Relaxed structures from a DFT study of Mg on Si's site in Si2CN4 (Aea2)

They can include metastable forms and reference structures, such as a clean host or a free molecule. Learned potentials proposed many of the starting structures, and made any amorphous part.

A periodic cell (C12MgN48Si23, charge +2), relaxed in HSE06:
84
Lattice="10.9346 0 0 5.4673 -6.963 -7.2743 5.4673 6.963 -7.2743" pbc="T T T"
C 16.524 0.001 -14.351
C 21.603 -0.23 -14.215
N 13.705 1.254 -12.353
C 13.749 0.067 -12.155
N 19.028 1.168 -12.089
N 13.813 -1.116 -11.929
C 19.185 -0.017 -11.852
N 19.327 -1.19 -11.723
N 15.721 -3.056 -11.354
Si 11.62 2.804 -9.779
Si 13.129 -4.097 -9.712
Si 15.773 -2.615 -9.719
Si 17.06 2.921 -9.667
Si 8.872 4.17 -9.729
Si 14.33 4.155 -9.677
Si 10.351 -2.823 -9.584
N 11.285 1.148 -9.601
Si 7.62 -4.181 -9.518
C 10.954 -0.007 -9.502
N 16.707 1.27 -9.531
N 10.618 -1.157 -9.364
C 16.43 0.118 -9.446
N 16.154 -1.05 -9.315
N 14.295 -3.055 -8.989
N 10.379 3.766 -8.983
N 11.64 -3.757 -8.906
N 7.644 3.224 -8.929
N 13.077 3.237 -8.931
N 15.816 3.826 -8.88
N 16.975 -3.55 -8.725
N 8.873 -3.312 -8.728
N 5.957 -3.575 -7.435
Si 14.219 -2.663 -7.344
Si 7.753 2.744 -7.26
Si 10.445 4.134 -7.293
Si 11.553 -4.12 -7.245
Si 13.198 2.902 -7.24
Si 16.006 4.107 -7.172
Mg 13.773 -5.814 -7.064
N 8.183 1.108 -7.12
N 10.675 5.844 -7.098
N 15.691 -6.095 -7.048
N 11.56 -5.84 -7.015
Si 8.759 -2.908 -7.008
C 8.252 -0.084 -7.003
C 13.676 0.072 -6.97
N 13.504 1.248 -6.993
N 8.317 -1.28 -6.853
N 13.834 -1.124 -6.883
N 15.888 -3.08 -6.754
N 5.693 5.61 -6.795
N 13.167 -3.809 -6.553
N 6.206 2.989 -6.494
N 11.706 3.306 -6.465
N 8.951 3.752 -6.518
N 10.409 -3.17 -6.45
N 14.425 3.814 -6.438
Si 7.929 -4.033 -5.043
Si 5.154 -2.843 -4.93
Si 8.724 4.212 -4.873
Si 13.283 -4.104 -4.817
Si 10.577 -2.737 -4.792
N 5.46 -1.203 -4.818
Si 6.019 2.767 -4.793
Si 11.47 2.903 -4.794
Si 14.222 4.111 -4.74
N 10.908 -1.1 -4.599
C 5.581 -0.025 -4.628
C 10.964 0.097 -4.618
N 11.005 1.297 -4.592
N 5.707 1.145 -4.394
N 6.387 -3.769 -4.213
N 3.642 -3.216 -4.15
N 11.822 -3.667 -4.06
N 7.542 3.198 -4.097
N 9.092 -3.188 -4.045
N 4.778 3.723 -3.992
N 12.945 3.22 -3.926
N 3.051 -1.134 -2.302
N 8.465 -1.116 -2.289
C 2.64 -0.013 -2.171
C 8.278 0.054 -2.224
N 2.226 1.115 -2.016
N 8.088 1.246 -1.983

A periodic cell (C12MgN48Si23), relaxed in HSE06:
84
Lattice="10.9346 0 0 5.4673 -6.963 -7.2743 5.4673 6.963 -7.2743" pbc="T T T"
C 16.419 0.033 -14.305
N 19.186 1.25 -12.015
C 19.157 0.056 -11.907
N 13.996 -1.157 -11.828
N 19.143 -1.139 -11.763
C 13.671 0.002 -11.77
N 13.344 1.153 -11.664
N 10.222 -3.04 -11.315
N 17.089 3.023 -11.328
Si 7.786 -4.36 -9.722
Si 13.082 -4.142 -9.659
Si 15.876 -3.069 -9.661
Si 16.926 2.6 -9.656
Si 11.467 2.858 -9.669
Si 14.24 4.144 -9.684
Si 10.33 -2.757 -9.617
Si 8.679 4.043 -9.577
N 16.619 0.899 -9.459
C 16.573 -0.308 -9.415
C 10.878 0.046 -9.384
N 11.175 1.207 -9.41
N 16.541 -1.524 -9.332
N 10.571 -1.114 -9.31
N 17.017 -4.432 -9.097
N 11.594 -3.707 -8.904
N 14.372 -3.274 -8.873
N 8.819 -3.248 -8.893
N 7.5 2.991 -8.881
N 12.969 3.279 -8.914
N 15.727 3.649 -8.926
N 10.227 3.752 -8.878
N 16.374 -5.576 -8.447
N 16.364 6.059 -7.6
N 13.597 -1.038 -7.343
Si 15.933 4.3 -7.348
Si 11.461 -4.091 -7.227
Si 8.687 -2.89 -7.186
Si 14.142 -2.66 -7.236
C 13.636 0.149 -7.171
Si 7.655 2.78 -7.176
Si 13.205 2.948 -7.246
Si 10.414 4.165 -7.224
N 11.169 -5.749 -6.998
Mg 5.817 -4.189 -6.99
N 8.294 -1.224 -6.979
N 13.673 1.341 -6.978
N 10.739 5.813 -7.02
C 8.089 -0.045 -6.919
N 7.869 1.141 -6.81
N 12.945 -3.656 -6.472
N 10.255 -3.139 -6.483
N 11.678 3.241 -6.48
N 6.183 3.408 -6.467
N 8.915 3.743 -6.471
N 14.407 4.015 -6.528
N 7.63 -3.926 -6.429
N 15.561 -2.811 -6.375
Si 7.661 -4.147 -4.787
Si 13.169 -4.102 -4.828
Si 10.437 -2.889 -4.792
Si 11.509 2.754 -4.842
Si 5.955 2.955 -4.812
Si 8.751 4.146 -4.802
Si 14.179 4.241 -4.81
Si 4.867 -2.636 -4.733
N 11.214 1.093 -4.697
N 5.526 1.327 -4.655
C 11.042 -0.093 -4.613
N 10.886 -1.276 -4.475
C 5.377 0.148 -4.481
N 5.216 -1.026 -4.259
N 6.124 -3.69 -4.067
N 13.019 3.154 -4.076
N 10.236 3.64 -4.067
N 8.917 -3.215 -4.049
N 3.373 -3.129 -3.978
N 7.477 3.253 -4.047
N 2.898 1.034 -2.337
N 8.542 -1.152 -2.178
C 8.183 -0.005 -2.224
N 7.833 1.144 -2.23
C 2.842 -0.152 -2.145
N 2.775 -1.323 -1.904
C 11.017 0.18 -0.837

A periodic cell (C12MgN48Si23, charge -2), relaxed in HSE06:
84
Lattice="10.9346 0 0 5.4673 -6.963 -7.2743 5.4673 6.963 -7.2743" pbc="T T T"
C 16.376 0.05 -14.357
C 10.724 -0.192 -14.097
N 19.39 -1.173 -11.932
N 13.853 -1.122 -11.928
C 19.136 -0.001 -11.919
C 13.667 0.06 -11.815
N 18.853 1.161 -11.844
N 13.486 1.234 -11.642
Si 7.686 -4.177 -9.756
Si 13.175 -4.104 -9.701
Si 15.938 -2.893 -9.71
Si 10.404 -2.81 -9.714
Si 16.939 2.767 -9.715
Si 11.472 2.86 -9.727
Si 8.702 4.115 -9.675
Si 14.247 4.172 -9.679
N 10.71 -1.149 -9.522
C 16.436 -0.055 -9.488
C 10.922 0.032 -9.512
N 16.546 1.143 -9.488
N 11.127 1.215 -9.455
N 16.321 -1.244 -9.442
N 17.095 -3.943 -9.151
N 11.662 -3.722 -8.954
N 8.914 -3.222 -8.963
N 12.978 3.241 -8.96
N 14.403 -3.185 -8.944
N 7.516 3.1 -8.941
N 15.737 3.722 -8.947
N 10.238 3.788 -8.947
Si 11.491 -4.088 -7.278
Si 8.725 -2.906 -7.263
Si 14.193 -2.728 -7.274
N 13.497 -1.156 -7.273
Si 7.707 2.744 -7.268
Si 13.147 2.861 -7.291
Si 15.954 4.079 -7.273
Si 10.395 4.178 -7.286
Mg 5.839 -4.332 -7.225
C 13.507 0.036 -7.163
N 11.077 -5.726 -7.061
N 8.313 -1.248 -7.061
C 8.254 -0.055 -7.061
N 10.739 5.824 -7.061
N 8.211 1.15 -7.015
N 13.493 1.231 -7.019
N 5.598 5.592 -6.946
N 15.916 -6.016 -6.662
N 14.402 3.782 -6.56
N 7.658 -3.91 -6.487
N 13.003 -3.771 -6.526
N 10.304 -3.098 -6.537
N 15.64 -2.837 -6.468
N 6.173 3.005 -6.532
N 11.641 3.251 -6.54
N 8.881 3.797 -6.543
Si 13.138 -4.148 -4.856
Si 11.491 2.872 -4.862
Si 14.256 4.147 -4.895
Si 8.748 4.205 -4.872
Si 7.689 -4.104 -4.845
Si 10.421 -2.778 -4.849
Si 4.888 -2.736 -4.826
Si 6.049 2.792 -4.835
N 11.09 1.23 -4.678
N 10.824 -1.152 -4.564
C 10.959 0.04 -4.642
N 5.766 1.171 -4.479
C 5.46 0.014 -4.407
N 5.161 -1.137 -4.261
N 13.041 3.184 -4.173
N 11.623 -3.772 -4.104
N 6.157 -3.707 -4.113
N 3.408 -3.228 -4.055
N 8.912 -3.117 -4.08
N 7.547 3.235 -4.101
N 4.816 3.764 -4.116
N 10.262 3.844 -4.147
N 2.721 1.148 -2.342
C 2.752 -0.044 -2.242
C 8.26 0.029 -2.17
N 8.016 1.2 -2.224
N 2.789 -1.242 -2.106
N 8.495 -1.147 -2.078

A periodic cell (C12MgN48Si23, charge -1, net moment 1 μB), relaxed in HSE06:
84
Lattice="10.9346 0 0 5.4673 -6.963 -7.2743 5.4673 6.963 -7.2743" pbc="T T T"
C 16.377 0.053 -14.343
C 10.756 -0.24 -14.232
N 19.4 -1.161 -11.948
N 13.801 -1.141 -11.95
C 19.152 0.013 -11.928
N 18.912 1.184 -11.87
C 13.645 0.045 -11.817
N 13.468 1.218 -11.639
Si 7.688 -4.183 -9.752
Si 13.178 -4.102 -9.686
Si 15.937 -2.898 -9.713
Si 10.404 -2.8 -9.699
Si 16.954 2.74 -9.733
Si 11.462 2.859 -9.722
Si 8.696 4.125 -9.665
Si 14.228 4.174 -9.69
N 10.708 -1.143 -9.496
C 16.451 -0.071 -9.485
C 10.92 0.037 -9.486
N 16.552 1.13 -9.485
N 16.349 -1.259 -9.437
N 11.125 1.219 -9.433
N 17.087 -3.964 -9.158
N 11.659 -3.726 -8.952
N 8.91 -3.22 -8.959
N 12.969 3.253 -8.957
N 15.727 3.685 -8.957
N 14.405 -3.175 -8.936
N 7.511 3.096 -8.935
N 10.233 3.795 -8.943
Si 11.492 -4.089 -7.274
Si 8.73 -2.908 -7.259
Si 14.188 -2.71 -7.269
N 13.509 -1.135 -7.261
Si 7.721 2.739 -7.266
Si 13.133 2.865 -7.29
Si 15.916 3.956 -7.296
Si 10.393 4.186 -7.283
Mg 5.871 -4.241 -7.228
C 13.529 0.056 -7.157
N 5.619 5.573 -7.204
N 11.094 -5.726 -7.044
N 8.296 -1.257 -7.048
C 8.22 -0.066 -7.044
N 8.153 1.139 -6.99
N 13.533 1.253 -7.019
N 10.725 5.829 -7.048
N 15.943 -6.059 -6.759
N 14.396 3.802 -6.552
N 7.671 -3.924 -6.479
N 13.004 -3.758 -6.529
N 10.307 -3.093 -6.537
N 15.629 -2.839 -6.451
N 6.187 3.055 -6.5
N 11.639 3.256 -6.537
N 8.883 3.788 -6.538
Si 13.146 -4.127 -4.861
Si 10.423 -2.776 -4.85
Si 11.488 2.867 -4.862
Si 8.747 4.193 -4.867
Si 14.246 4.154 -4.873
Si 7.691 -4.112 -4.836
Si 4.887 -2.728 -4.811
Si 6.046 2.798 -4.799
N 11.095 1.225 -4.684
C 10.96 0.036 -4.637
N 10.821 -1.155 -4.543
N 5.73 1.185 -4.483
C 5.455 0.02 -4.401
N 5.188 -1.136 -4.248
N 13.038 3.184 -4.168
N 11.625 -3.78 -4.11
N 6.148 -3.723 -4.114
N 8.912 -3.122 -4.08
N 7.551 3.221 -4.089
N 4.82 3.795 -4.113
N 10.261 3.843 -4.147
N 3.402 -3.204 -4.046
N 2.73 1.147 -2.337
C 2.753 -0.044 -2.231
C 8.279 0.031 -2.157
N 8.037 1.202 -2.186
N 2.773 -1.24 -2.079
N 8.536 -1.143 -2.066

A periodic cell (C12MgN48Si23, charge -1, net moment 1 μB), relaxed in HSE06:
84
Lattice="10.9346 0 0 5.4673 -6.963 -7.2743 5.4673 6.963 -7.2743" pbc="T T T"
C 16.364 0.053 -14.352
C 10.862 -0.257 -14.102
N 19.363 -1.17 -11.943
N 13.755 -1.148 -11.916
C 19.131 0.009 -11.94
N 18.903 1.181 -11.901
C 13.629 0.046 -11.823
N 13.48 1.227 -11.686
Si 7.663 -4.174 -9.749
Si 13.153 -4.118 -9.693
Si 15.91 -2.901 -9.711
Si 10.386 -2.795 -9.706
Si 16.947 2.739 -9.745
Si 11.452 2.861 -9.733
Si 8.693 4.127 -9.68
Si 14.22 4.164 -9.7
N 10.693 -1.142 -9.487
C 16.442 -0.08 -9.488
C 10.916 0.036 -9.495
N 16.609 1.111 -9.525
N 11.134 1.216 -9.46
N 16.277 -1.258 -9.406
N 17.06 -3.966 -9.154
N 11.634 -3.735 -8.966
N 8.888 -3.205 -8.971
N 12.953 3.258 -8.964
N 15.7 3.648 -8.963
N 14.379 -3.195 -8.946
N 7.495 3.122 -8.942
N 10.22 3.784 -8.947
Si 11.471 -4.089 -7.285
Si 8.724 -2.886 -7.271
Si 14.175 -2.728 -7.281
N 13.523 -1.142 -7.258
Si 7.706 2.762 -7.275
Si 13.104 2.859 -7.298
Si 15.886 3.943 -7.31
Si 10.382 4.187 -7.289
Mg 5.877 -4.257 -7.222
C 13.517 0.048 -7.164
N 5.555 5.57 -7.235
N 11.067 -5.725 -7.053
N 8.326 -1.228 -7.06
C 8.22 -0.041 -7.054
N 10.727 5.827 -7.057
N 8.125 1.161 -6.999
N 13.497 1.246 -7.035
N 14.371 3.793 -6.561
N 5.256 -6.083 -6.491
N 7.658 -3.885 -6.489
N 12.985 -3.766 -6.541
N 10.297 -3.087 -6.547
N 15.612 -2.879 -6.469
N 6.174 3.077 -6.507
N 11.614 3.247 -6.535
N 8.868 3.805 -6.542
Si 7.683 -4.1 -4.853
Si 13.132 -4.128 -4.874
Si 10.414 -2.771 -4.862
Si 11.467 2.872 -4.855
Si 8.723 4.194 -4.866
Si 14.224 4.15 -4.88
Si 4.879 -2.74 -4.834
Si 6.024 2.806 -4.807
N 11.064 1.236 -4.656
N 10.821 -1.15 -4.571
C 10.944 0.044 -4.637
N 5.678 1.202 -4.486
C 5.431 0.028 -4.435
N 5.187 -1.135 -4.315
N 13.023 3.178 -4.169
N 11.616 -3.773 -4.119
N 6.144 -3.719 -4.122
N 3.393 -3.207 -4.061
N 8.903 -3.117 -4.091
N 7.535 3.203 -4.096
N 4.803 3.81 -4.123
N 10.24 3.858 -4.15
N 2.694 1.159 -2.304
C 2.747 -0.032 -2.23
C 8.268 0.017 -2.156
N 7.998 1.183 -2.188
N 2.8 -1.23 -2.106
N 8.555 -1.149 -2.064

A periodic cell (C12MgN48Si23, charge +1, net moment 1 μB), relaxed in HSE06:
84
Lattice="10.9346 0 0 5.4673 -6.963 -7.2743 5.4673 6.963 -7.2743" pbc="T T T"
C 16.435 0.01 -14.299
N 19.2 1.252 -12.028
N 13.996 -1.136 -11.882
C 13.674 0.016 -11.913
C 19.166 0.058 -11.907
N 13.336 1.178 -11.925
N 19.151 -1.134 -11.752
N 10.214 -3.04 -11.317
N 17.081 3.013 -11.326
Si 7.78 -4.361 -9.732
Si 13.088 -4.136 -9.659
Si 16.921 2.589 -9.653
Si 11.463 2.85 -9.655
Si 14.24 4.156 -9.658
Si 15.89 -3.074 -9.646
Si 10.337 -2.761 -9.625
Si 8.671 4.043 -9.576
C 16.578 -0.314 -9.399
C 10.89 0.032 -9.387
N 16.621 0.892 -9.447
N 11.209 1.186 -9.449
N 16.55 -1.53 -9.309
N 10.569 -1.122 -9.282
N 17.029 -4.438 -9.077
N 11.592 -3.71 -8.904
N 14.384 -3.286 -8.862
N 8.813 -3.244 -8.892
N 7.489 2.996 -8.875
N 12.966 3.279 -8.912
N 15.725 3.638 -8.921
N 10.214 3.731 -8.878
N 16.382 -5.601 -8.466
N 16.373 6.041 -7.609
N 13.631 -1.034 -7.327
Si 15.927 4.294 -7.345
Si 11.476 -4.124 -7.236
Si 8.736 -2.8 -7.232
Si 14.145 -2.657 -7.234
C 13.657 0.154 -7.156
Si 7.639 2.807 -7.175
Si 13.205 2.946 -7.239
Si 10.416 4.149 -7.226
N 11.205 -5.776 -6.991
N 13.682 1.345 -6.967
N 10.731 5.797 -7.016
Mg 5.714 -4.319 -6.947
N 8.297 -1.203 -6.93
C 8.065 -0.02 -6.889
N 7.83 1.152 -6.797
N 12.933 -3.635 -6.463
N 10.214 -3.228 -6.472
N 11.676 3.233 -6.476
N 6.179 3.416 -6.458
N 8.916 3.733 -6.467
N 14.405 4.021 -6.528
N 7.556 -3.768 -6.414
N 15.574 -2.851 -6.366
Si 13.163 -4.108 -4.826
Si 10.442 -2.901 -4.787
Si 11.509 2.751 -4.838
Si 5.958 2.963 -4.803
Si 8.763 4.139 -4.801
Si 14.17 4.244 -4.813
Si 7.65 -4.106 -4.722
Si 4.849 -2.623 -4.722
N 11.207 1.091 -4.665
C 11.038 -0.096 -4.625
N 5.546 1.333 -4.637
N 10.882 -1.285 -4.535
C 5.38 0.156 -4.478
N 5.209 -1.019 -4.27
N 6.113 -3.685 -4.063
N 13.018 3.152 -4.077
N 10.242 3.647 -4.057
N 8.918 -3.208 -4.033
N 3.362 -3.124 -3.979
N 7.48 3.28 -4.043
N 2.915 1.047 -2.294
N 8.546 -1.144 -2.168
C 8.188 0.004 -2.221
N 7.845 1.153 -2.237
C 2.857 -0.145 -2.125
N 2.791 -1.317 -1.897
C 11.028 0.154 -0.857

A periodic cell (C12MgN48Si23, charge +3, net moment 1 μB), relaxed in DD-RSH-CAM:
84
Lattice="10.9346 0 0 5.4673 -6.963 -7.2743 5.4673 6.963 -7.2743" pbc="T T T"
C 16.516 0.029 -14.346
C 21.536 -0.235 -14.247
N 18.98 1.188 -12.077
C 19.214 0.018 -11.875
N 19.441 -1.14 -11.771
C 13.697 -0.088 -11.82
N 13.632 1.102 -11.81
N 13.768 -1.277 -11.746
Si 13.194 -4.2 -9.733
Si 10.477 -2.915 -9.749
Si 15.805 -2.641 -9.725
Si 11.522 2.787 -9.683
Si 17.009 2.914 -9.721
Si 14.263 4.088 -9.692
Si 8.835 4.242 -9.745
N 16.775 1.246 -9.568
Si 7.684 -4.092 -9.512
C 16.446 0.111 -9.524
N 16.128 -1.042 -9.438
N 11.134 1.042 -9.385
C 10.857 -0.071 -9.168
N 11.698 -3.803 -8.963
N 14.346 -3.145 -8.999
N 7.575 3.334 -8.981
N 8.985 -3.16 -8.917
N 10.532 -1.27 -8.925
N 13.013 3.168 -8.918
N 15.739 3.744 -8.911
N 10.303 3.751 -8.938
N 17.05 -3.478 -8.689
Si 9.444 -2.12 -7.648
N 6.014 -3.51 -7.41
Si 14.252 -2.705 -7.369
Si 11.553 -4.105 -7.282
Si 7.726 2.911 -7.32
Si 10.446 4.16 -7.261
N 8.155 1.271 -7.169
Si 13.177 2.853 -7.227
Si 15.953 4.09 -7.224
C 8.269 0.114 -7.057
N 10.743 5.859 -7.101
N 15.645 -6.098 -6.983
N 11.49 -5.794 -7.001
Mg 13.75 -5.811 -7.047
N 13.872 -1.147 -6.987
C 13.689 0.04 -7.013
N 13.479 1.202 -6.993
N 8.394 -1.091 -6.915
N 5.612 5.601 -6.924
N 15.915 -3.09 -6.741
N 13.155 -3.808 -6.576
N 10.41 -3.047 -6.565
N 6.212 3.048 -6.54
N 11.688 3.274 -6.46
N 8.942 3.819 -6.514
N 14.403 3.777 -6.457
Si 5.123 -2.88 -4.901
Si 10.454 -2.736 -4.85
Si 6.062 2.714 -4.878
Si 7.805 -4.246 -4.823
Si 13.227 -4.079 -4.835
Si 11.524 2.868 -4.783
Si 8.75 4.111 -4.835
Si 14.247 4.145 -4.779
N 5.509 -1.265 -4.737
C 5.575 -0.076 -4.67
N 10.714 -1.097 -4.618
C 10.954 0.07 -4.609
N 5.649 1.109 -4.556
N 11.178 1.239 -4.57
N 3.578 -3.181 -4.156
N 6.248 -3.888 -4.095
N 11.73 -3.658 -4.126
N 8.994 -3.228 -4.077
N 7.578 3.053 -4.124
N 4.869 3.757 -4.115
N 10.276 3.807 -4.065
N 12.985 3.275 -3.931
N 8.408 -1.193 -2.263
N 3.084 -1.056 -2.307
C 8.253 -0.031 -2.193
C 2.739 0.078 -2.167
N 2.407 1.222 -2
N 8.085 1.158 -1.949

A periodic cell (C12MgN48Si23, charge +2), relaxed in DD-RSH-CAM:
84
Lattice="10.9346 0 0 5.4673 -6.963 -7.2743 5.4673 6.963 -7.2743" pbc="T T T"
C 16.538 0.005 -14.358
C 21.536 -0.265 -14.234
N 13.675 1.261 -12.284
C 13.759 0.077 -12.133
N 19.023 1.163 -12.098
N 13.863 -1.103 -11.954
C 19.198 -0.019 -11.892
N 19.355 -1.185 -11.798
Si 11.602 2.819 -9.773
Si 13.13 -4.101 -9.704
Si 15.773 -2.628 -9.717
Si 17.062 2.902 -9.657
Si 8.86 4.177 -9.717
Si 14.324 4.151 -9.662
Si 10.365 -2.808 -9.591
N 11.266 1.163 -9.611
Si 7.638 -4.159 -9.501
C 10.96 0.008 -9.528
C 16.439 0.106 -9.475
N 16.738 1.246 -9.531
N 10.65 -1.144 -9.412
N 16.143 -1.051 -9.376
N 14.308 -3.083 -8.98
N 10.362 3.77 -8.967
N 11.65 -3.733 -8.895
N 7.638 3.229 -8.917
N 13.056 3.25 -8.923
N 15.797 3.773 -8.87
N 16.978 -3.532 -8.701
N 8.891 -3.283 -8.721
N 5.943 -3.555 -7.427
Si 14.214 -2.675 -7.345
Si 10.448 4.141 -7.282
Si 11.551 -4.115 -7.24
Si 7.756 2.758 -7.25
Si 13.177 2.883 -7.24
Si 15.981 4.066 -7.168
N 15.64 -6.136 -7.074
Mg 13.75 -5.804 -7.07
N 8.171 1.122 -7.105
N 10.717 5.848 -7.103
N 11.548 -5.832 -7.028
Si 8.788 -2.878 -7.005
C 8.279 -0.059 -7
C 13.646 0.057 -7.017
N 13.449 1.22 -7.042
N 8.386 -1.245 -6.862
N 13.83 -1.128 -6.937
N 5.613 5.581 -6.804
N 15.878 -3.074 -6.749
N 13.161 -3.811 -6.545
N 6.219 3.007 -6.483
N 8.96 3.753 -6.509
N 10.413 -3.179 -6.431
N 11.702 3.307 -6.449
N 14.416 3.75 -6.421
Si 7.926 -4.024 -5.01
Si 5.139 -2.828 -4.921
Si 8.727 4.214 -4.868
Si 13.28 -4.112 -4.811
Si 10.579 -2.743 -4.777
N 5.418 -1.188 -4.811
Si 6.025 2.775 -4.792
Si 11.476 2.895 -4.781
Si 14.224 4.1 -4.739
N 10.906 -1.106 -4.596
C 5.573 -0.018 -4.643
C 11 0.081 -4.613
N 11.087 1.27 -4.592
N 5.731 1.144 -4.434
N 6.383 -3.731 -4.197
N 3.633 -3.22 -4.138
N 7.533 3.222 -4.081
N 10.241 3.868 -4.068
N 11.822 -3.673 -4.045
N 9.095 -3.184 -4.027
N 4.774 3.709 -3.985
N 12.936 3.25 -3.903
N 3.032 -1.127 -2.293
N 8.492 -1.111 -2.263
C 2.664 0.002 -2.176
C 8.28 0.047 -2.214
N 2.295 1.139 -2.036
N 8.061 1.232 -1.993

A periodic cell (C12MgN48Si23), relaxed in DD-RSH-CAM:
84
Lattice="10.9346 0 0 5.4673 -6.963 -7.2743 5.4673 6.963 -7.2743" pbc="T T T"
C 16.412 0.021 -14.318
N 19.089 1.226 -11.964
C 19.148 0.039 -11.898
N 13.96 -1.148 -11.828
N 19.217 -1.149 -11.795
C 13.663 0.014 -11.817
N 13.361 1.165 -11.766
N 17.088 3.071 -11.306
Si 7.771 -4.347 -9.709
Si 13.09 -4.147 -9.653
Si 15.856 -3.051 -9.651
Si 11.466 2.838 -9.66
Si 14.226 4.139 -9.67
Si 10.343 -2.786 -9.622
Si 16.922 2.62 -9.65
Si 8.69 4.041 -9.578
N 16.637 0.913 -9.467
N 10.622 -1.139 -9.38
C 16.554 -0.283 -9.422
C 10.903 0.02 -9.428
N 11.18 1.179 -9.44
N 16.487 -1.491 -9.34
N 17.005 -4.42 -9.099
N 11.603 -3.724 -8.892
N 8.832 -3.253 -8.883
N 14.366 -3.275 -8.856
N 7.479 3.045 -8.87
N 12.963 3.266 -8.9
N 15.713 3.645 -8.913
N 10.219 3.718 -8.861
N 16.417 -5.553 -8.366
N 16.35 6.052 -7.649
N 13.622 -1.056 -7.282
Si 15.922 4.277 -7.339
Si 11.46 -4.111 -7.219
Si 8.718 -2.849 -7.187
Si 14.138 -2.683 -7.213
Si 7.658 2.8 -7.178
Si 13.187 2.928 -7.237
Si 10.411 4.158 -7.216
C 13.614 0.126 -7.144
N 11.159 -5.769 -7.009
Mg 5.859 -4.144 -7
N 8.383 -1.171 -7.03
C 8.142 -0.009 -6.964
N 13.602 1.315 -6.983
N 10.735 5.809 -7.042
N 7.897 1.163 -6.857
N 12.938 -3.677 -6.456
N 10.265 -3.155 -6.467
N 11.678 3.256 -6.456
N 6.184 3.403 -6.458
N 8.908 3.759 -6.463
N 14.411 3.963 -6.511
N 7.628 -3.809 -6.403
N 15.542 -2.866 -6.348
Si 7.668 -4.116 -4.784
Si 13.151 -4.115 -4.811
Si 10.433 -2.868 -4.784
Si 11.492 2.77 -4.822
Si 5.969 2.927 -4.805
Si 8.741 4.161 -4.797
Si 14.185 4.216 -4.801
Si 4.864 -2.665 -4.721
N 11.202 1.112 -4.67
N 5.585 1.293 -4.659
C 11.013 -0.065 -4.617
N 10.835 -1.24 -4.513
C 5.393 0.124 -4.511
N 5.195 -1.038 -4.316
N 13 3.171 -4.057
N 10.221 3.661 -4.052
N 6.136 -3.689 -4.048
N 3.382 -3.173 -3.968
N 8.931 -3.226 -4.027
N 7.479 3.257 -4.038
N 4.746 3.858 -4.034
N 2.862 1.049 -2.317
N 8.494 -1.162 -2.18
C 2.858 -0.136 -2.163
C 8.182 -0.009 -2.226
N 7.882 1.145 -2.235
N 2.844 -1.305 -1.961
C 11.009 0.18 -0.84

A periodic cell (C12MgN48Si23, charge -1, net moment 1 μB), relaxed in DD-RSH-CAM:
84
Lattice="10.9346 0 0 5.4673 -6.963 -7.2743 5.4673 6.963 -7.2743" pbc="T T T"
C 16.374 0.026 -14.371
C 10.859 -0.236 -14.038
C 13.678 0.049 -11.952
C 19.137 0.002 -11.953
N 19.37 -1.167 -11.949
N 13.833 -1.129 -11.948
N 13.542 1.24 -11.918
N 18.881 1.164 -11.908
Si 7.658 -4.152 -9.749
Si 13.158 -4.121 -9.687
Si 15.904 -2.87 -9.706
Si 10.41 -2.802 -9.72
Si 16.929 2.771 -9.711
Si 11.451 2.859 -9.709
Si 8.692 4.136 -9.669
Si 14.225 4.169 -9.659
N 16.208 -1.21 -9.47
N 10.701 -1.145 -9.5
C 10.928 0.027 -9.53
C 16.418 -0.044 -9.518
N 16.628 1.131 -9.526
N 11.151 1.198 -9.514
N 17.093 -3.865 -9.128
N 8.912 -3.207 -8.958
N 11.645 -3.726 -8.946
N 14.389 -3.211 -8.926
N 7.484 3.161 -8.925
N 12.947 3.254 -8.945
N 15.694 3.668 -8.936
N 10.21 3.76 -8.928
Mg 5.76 -4.375 -7.271
Si 11.484 -4.124 -7.281
Si 8.786 -2.796 -7.308
Si 14.178 -2.74 -7.264
Si 7.67 2.782 -7.266
Si 13.116 2.852 -7.28
Si 15.912 4.036 -7.272
Si 10.378 4.167 -7.273
N 13.57 -1.149 -7.238
C 13.513 0.033 -7.166
N 11.104 -5.761 -7.083
C 8.222 -0.024 -7.066
N 8.128 1.157 -7.065
N 13.43 1.22 -7.067
N 5.536 5.557 -7.064
N 10.702 5.815 -7.071
N 8.323 -1.216 -7.021
N 5.309 -6.068 -6.457
N 7.598 -3.753 -6.466
N 12.967 -3.751 -6.515
N 10.258 -3.177 -6.519
N 6.154 3.014 -6.509
N 11.619 3.248 -6.522
N 14.378 3.748 -6.54
N 8.869 3.778 -6.526
N 15.61 -2.924 -6.449
Si 13.133 -4.147 -4.854
Si 8.724 4.178 -4.861
Si 14.23 4.151 -4.886
Si 7.678 -4.093 -4.766
Si 10.417 -2.788 -4.84
Si 4.865 -2.748 -4.823
Si 6.02 2.788 -4.82
Si 11.472 2.863 -4.849
N 10.769 -1.148 -4.651
C 10.943 0.035 -4.673
N 11.112 1.212 -4.664
N 5.715 1.176 -4.47
N 5.185 -1.14 -4.351
C 5.446 0.015 -4.444
N 13.016 3.197 -4.157
N 11.623 -3.76 -4.094
N 6.156 -3.692 -4.093
N 8.913 -3.139 -4.058
N 7.515 3.233 -4.081
N 4.794 3.773 -4.111
N 10.227 3.817 -4.131
N 3.399 -3.23 -4.039
N 2.643 1.174 -2.259
N 2.857 -1.199 -2.153
C 2.745 -0.011 -2.227
C 8.248 0.022 -2.187
N 7.998 1.186 -2.214
N 8.495 -1.145 -2.125
